Relaxed structures: Zn5S2Se3

In Zn5S2Se3, every Zn atom was replaced by Cd or Hg. Each began in the structure of Zn5S2Se3, and the atoms and the lattice relaxed within its symmetry.

Zn5S2Se3 (I-4m2), relaxed in r2SCAN (our DFT code):
{"group": "I-4m2", "cell": {"a": 3.93, "c": 27.745}, "sites": [["S", "4f", 0, 0.5, 0.6511], ["Se", "2c", 0, 0.5, 0.25], ["Se", "4f", 0, 0.5, 0.0521], ["Zn", "2a", 0, 0, 0], ["Zn", "4e", 0, 0, 0.198], ["Zn", "4e", 0, 0, 0.3958]]}

Zn5S2Se3 (I-4m2), relaxed in PBEsol (our DFT code):
{"group": "I-4m2", "cell": {"a": 3.907, "c": 27.581}, "sites": [["S", "4f", 0, 0.5, 0.1511], ["Se", "2d", 0, 0.5, 0.75], ["Se", "4f", 0, 0.5, 0.5521], ["Zn", "2b", 0, 0, 0.5], ["Zn", "4e", 0, 0, 0.1043], ["Zn", "4e", 0, 0, 0.3021]]}

Zn5S2Se3 (I-4m2), relaxed in LDA (CP2K):
{"group": "I-4m2", "cell": {"a": 3.875, "c": 27.351}, "sites": [["S", "4f", 0, 0.5, 0.6511], ["Se", "2c", 0, 0.5, 0.25], ["Se", "4f", 0, 0.5, 0.0521], ["Zn", "2a", 0, 0, 0], ["Zn", "4e", 0, 0, 0.1979], ["Zn", "4e", 0, 0, 0.3956]]}

Cd5S2Se3 (I-4m2), relaxed in r2SCAN (our DFT code):
{"group": "I-4m2", "cell": {"a": 4.267, "c": 30.112}, "sites": [["Cd", "2b", 0, 0, 0.5], ["Cd", "4e", 0, 0, 0.104], ["Cd", "4e", 0, 0, 0.3019], ["S", "4f", 0, 0.5, 0.151], ["Se", "2d", 0, 0.5, 0.75], ["Se", "4f", 0, 0.5, 0.552]]}

Cd5S2Se3 (I-4m2), relaxed in PBEsol (our DFT code):
{"group": "I-4m2", "cell": {"a": 4.23, "c": 29.851}, "sites": [["Cd", "2a", 0, 0, 0], ["Cd", "4e", 0, 0, 0.1981], ["Cd", "4e", 0, 0, 0.396], ["S", "4f", 0, 0.5, 0.6511], ["Se", "2c", 0, 0.5, 0.25], ["Se", "4f", 0, 0.5, 0.052]]}

Cd5S2Se3 (I-4m2), relaxed in LDA (CP2K):
{"group": "I-4m2", "cell": {"a": 4.206, "c": 29.664}, "sites": [["Cd", "2a", 0, 0, 0], ["Cd", "4e", 0, 0, 0.1982], ["Cd", "4e", 0, 0, 0.3963], ["S", "4f", 0, 0.5, 0.651], ["Se", "2c", 0, 0.5, 0.25], ["Se", "4f", 0, 0.5, 0.0519]]}

Hg5S2Se3 (I-4m2), relaxed in r2SCAN (our DFT code):
{"group": "I-4m2", "cell": {"a": 4.305, "c": 30.333}, "sites": [["Hg", "2b", 0, 0, 0.5], ["Hg", "4e", 0, 0, 0.104], ["Hg", "4e", 0, 0, 0.3019], ["S", "4f", 0, 0.5, 0.151], ["Se", "2d", 0, 0.5, 0.75], ["Se", "4f", 0, 0.5, 0.552]]}

Hg5S2Se3 (I-4m2), relaxed in PBEsol (our DFT code):
{"group": "I-4m2", "cell": {"a": 4.269, "c": 30.079}, "sites": [["Hg", "2a", 0, 0, 0], ["Hg", "4e", 0, 0, 0.198], ["Hg", "4e", 0, 0, 0.3959], ["S", "4f", 0, 0.5, 0.6511], ["Se", "2c", 0, 0.5, 0.25], ["Se", "4f", 0, 0.5, 0.052]]}
